Relaxed structures: HfZrN2

The amount of C in HfZrN2 was varied, by putting it in place of one N atom in cells of 36, 16 and 8 atoms. In each cell the atoms and the lattice relaxed.

HfZrN2 (P-6m2), relaxed in rSCAN (GPAW):
{"group": "P-6m2", "cell": {"a": 3.159, "c": 5.451}, "sites": [["Hf", "1f", "2/3", "1/3", 0.5], ["N", "2h", "1/3", "2/3", 0.2531], ["Zr", "1a", 0, 0, 0]]}

C substituting for N in HfZrN2 (P-6m2), 5.56% C, relaxed in r2SCAN (VASP):
{"group": "R3m", "cell": {"a": 9.495, "c": 16.377}, "sites": [["C", "3a", 0, 0, 0.7791], ["Hf", "9b", 0.2219, 0.4438, 0.5267], ["Hf", "9b", 0.2219, 0.111, 0.1941], ["Hf", "9b", 0.2222, 0.1111, 0.5277], ["N", "3a", 0, 0, 0.1132], ["N", "3a", 0, 0, 0.2761], ["N", "3a", 0, 0, 0.4457], ["N", "3a", 0, 0, 0.6082], ["N", "3a", 0, 0, 0.9444], ["N", "18c", 0.0016, 0.3334, 0.1128], ["N", "18c", 0.0017, 0.335, 0.9427], ["Zr", "9b", 0.1105, 0.5553, 0.3622], ["Zr", "9b", 0.1109, 0.2218, 0.3614], ["Zr", "9b", 0.1111, 0.2222, 0.0279]]}

C substituting for N in HfZrN2 (P-6m2), 12.5% C, relaxed in r2SCAN (VASP):
16
Lattice="-3.1726 -0.0018 5.4664 3.1726 -0.0018 5.4664 3.1726 5.4941 -0.0018" pbc="T T T"
N 0 1.842 2.738
N 1.565 4.58 2.759
Hf 1.59 2.747 4.119
Hf 3.173 5.49 4.121
C 0 1.829 5.445
N 3.173 1.831 5.439
N 1.588 4.576 5.437
N 4.757 4.576 5.437
Zr -1.589 0.914 6.811
Zr 1.589 0.914 6.811
Zr 0 3.661 6.808
Zr 3.173 3.657 6.827
N 0 1.814 8.245
N 1.607 4.578 8.225
Hf 0 -0.001 9.572
Hf 1.583 2.745 9.586

C substituting for N in HfZrN2 (P-6m2), 25% C, relaxed in r2SCAN (VASP):
8
Lattice="1.5919 2.7572 0 -3.1837 0 0 0 0 10.9748" pbc="T T T"
Zr -1.592 0.919 1.366
N 0 1.838 2.722
Hf 0 0 4.139
C 0 1.838 5.466
Zr -1.592 0.919 6.827
N 0 1.838 8.304
Hf 0 0 9.61
N 0 1.838 10.951

C substituting for N in HfZrN2 (P-6m2), 25% C, relaxed in LDA (GPAW):
8
Lattice="1.5707 2.7205 0 -3.1413 0 0 0 0 10.8078" pbc="T T T"
Zr -1.571 0.907 1.349
N 0 1.814 2.67
Hf 0 0 4.068
C 0 1.814 5.392
Zr -1.571 0.907 6.735
N 0 1.814 8.164
Hf 0 0 9.461
N 0 1.814 10.796

C substituting for N in HfZrN2 (P-6m2), 25% C, relaxed in rSCAN (GPAW):
8
Lattice="1.5912 2.756 0 -3.1824 0 0 0 0 10.9669" pbc="T T T"
Zr -1.591 0.919 1.365
N 0 1.837 2.711
Hf 0 0 4.137
C 0 1.837 5.47
Zr -1.591 0.919 6.822
N 0 1.837 8.291
Hf 0 0 9.603
N 0 1.837 10.953
